Relaxed structures: Ta2S5

In Ta2S5 at 3 GPa, every Ta atom was replaced by V or Nb. Each began in the structure of Ta2S5, and the atoms and the lattice relaxed at 3 GPa within its symmetry.

Ta2S5 (P2/m), at 3 GPa, relaxed in PBEsol (GPAW):
{"group": "P2/m", "cell": {"a": 4.811, "b": 4.692, "c": 7.534, "beta": 108.54}, "sites": [["S", "1g", 0.5, 0, 0.5], ["S", "2m", 0.1629, 0, 0.8263], ["S", "2n", 0.334, 0.5, 0.1676], ["Ta", "2m", 0.3381, 0, 0.1755]]}

Ta2S5 (P2/m), at 3 GPa, relaxed in r2SCAN+rVV10 (VASP):
{"group": "P2/m", "cell": {"a": 4.836, "b": 4.702, "c": 7.609, "beta": 108.5}, "sites": [["S", "1c", 0, 0, 0.5], ["S", "2m", 0.3348, 0, 0.1694], ["S", "2n", 0.1644, 0.5, 0.8288], ["Ta", "2m", 0.1605, 0, 0.8214]]}

V2S5 (P2/m), at 3 GPa, relaxed in PBEsol (GPAW):
{"group": "P2/m", "cell": {"a": 4.508, "b": 4.622, "c": 7.036, "beta": 108.16}, "sites": [["S", "1c", 0, 0, 0.5], ["S", "2m", 0.3769, 0, 0.1719], ["S", "2n", 0.1017, 0.5, 0.8863], ["V", "2m", 0.1138, 0, 0.8215]]}

V2S5 (P2/m), at 3 GPa, relaxed in r2SCAN+rVV10 (VASP):
{"group": "P2/m", "cell": {"a": 4.533, "b": 4.66, "c": 7.054, "beta": 108.06}, "sites": [["S", "1c", 0, 0, 0.5], ["S", "2m", 0.3747, 0, 0.1718], ["S", "2n", 0.094, 0.5, 0.884], ["V", "2m", 0.1154, 0, 0.821]]}

V2S5 (P2/m), at 3 GPa, relaxed in rev-vdW-DF2 (CP2K):
{"group": "P2/m", "cell": {"a": 4.55, "b": 4.668, "c": 7.084, "beta": 107.95}, "sites": [["S", "1c", 0, 0, 0.5], ["S", "2m", 0.3748, 0, 0.1727], ["S", "2n", 0.1017, 0.5, 0.8844], ["V", "2m", 0.1155, 0, 0.8216]]}

Nb2S5 (P2/m), at 3 GPa, relaxed in PBEsol (GPAW):
{"group": "P2/m", "cell": {"a": 4.81, "b": 4.687, "c": 7.513, "beta": 108.53}, "sites": [["Nb", "2m", 0.3377, 0, 0.175], ["S", "1g", 0.5, 0, 0.5], ["S", "2m", 0.1621, 0, 0.8247], ["S", "2n", 0.3345, 0.5, 0.1682]]}

Nb2S5 (P2/m), at 3 GPa, relaxed in r2SCAN+rVV10 (VASP):
{"group": "P2/m", "cell": {"a": 4.848, "b": 4.708, "c": 7.601, "beta": 108.56}, "sites": [["Nb", "2m", 0.3392, 0, 0.1778], ["S", "1g", 0.5, 0, 0.5], ["S", "2m", 0.164, 0, 0.8285], ["S", "2n", 0.3368, 0.5, 0.1731]]}

Nb2S5 (P2/m), at 3 GPa, relaxed in rev-vdW-DF2 (CP2K):
{"group": "P2/m", "cell": {"a": 4.865, "b": 4.734, "c": 7.6, "beta": 108.57}, "sites": [["Nb", "2m", 0.3378, 0, 0.1755], ["S", "1g", 0.5, 0, 0.5], ["S", "2m", 0.1625, 0, 0.8251], ["S", "2n", 0.3351, 0.5, 0.1703]]}
